Crystal record: MgPb3Se4 (P-43m)

MgPb3Se4 was modelled from MgZn3Se4 (P-43m; itself made from CdZn3Se4 by substitution) by replacing Zn by Pb.

PBEsol: plane-wave DFT (VASP), gave the structure
G0W0@r2SCAN: many-body GW (VASP), at the PBEsol geometry
PET-OMAD-S: machine-learned potential, relaxed for itself

Computing times, on virtual CPUs of a shared Intel Xeon server
Method | k-points | One run
PBEsol (VASP) | 4×4×4 | not given
r2SCAN (GPAW) | 4×4×4 | 2.6 min on 2 CPUs
mBEEF (VASP) | 4×4×4 | not given
DD-r2SCANH (VASP) | 2×2×2 | not given
HSE06 (VASP) | 3×3×3 | not given
G0W0@r2SCAN (VASP) | 3×3×3 | not given
evGW0@r2SCAN (VASP) | 2×2×2 | not given
PET-OMAD-S | n/a | under 1 s on 1 CPU
One run is the wall time to compute the 8-atom cell from scratch, at fixed geometry with those k-points, plus any analysis of its bands, orbitals and charges, which differs between methods. One run of DD-r2SCANH (VASP) leaves out the run for its permittivity. Semilocal runs correct the energies, forces and stresses of HSE06 (VASP) for a coarse k-mesh, and a single run's time leaves them out.

A machine-learned potential finds that this structure, once disturbed, distorts and gains at least 102 meV per atom. The G0W0@r2SCAN k-mesh misses a band edge, which was reached by a step of 0.23 eV along the PBEsol bands. Spin-orbit coupling is left out of the properties listed below, though the crystal holds Pb.

data_MgPb3Se4
_symmetry_space_group_name_H-M 'P-43m'
_symmetry_Int_Tables_number 215
_cell_length_a 6.571
_cell_length_b 6.571
_cell_length_c 6.571
_cell_angle_alpha 90
_cell_angle_beta 90
_cell_angle_gamma 90
loop_
_atom_site_label
_atom_site_fract_x
_atom_site_fract_y
_atom_site_fract_z
Mg1 0 0 0
Pb1 0 0.5 0.5
Se1 0.2293 0.2293 0.2293

Property | PBEsol | G0W0@r2SCAN | PET-OMAD-S
Band gap (eV) | 0.74 | 1.46 | n/a
Formation energy (eV/atom) | −0.474 | n/a | −0.489
Volume per atom (Å³) | 35.46 | n/a | 35.39
Harmonic-mean hole mass (m_e) | 0.51 | n/a | n/a
Highest TO phonon at Γ (cm⁻¹) | 230 | n/a | 229

In PBEsol the gap is indirect; the valence edge is mainly Se p and Pb s. The self-consistent evGW0@r2SCAN in the program VASP gives a band gap of 1.45 eV. r2SCAN in the program GPAW disagrees on the formation energy, giving −0.650 eV/atom. The hybrid HSE06 in the program VASP disagrees on the formation energy, giving −0.612 eV/atom.

At 0 K, PBEsol finds it unstable against strain.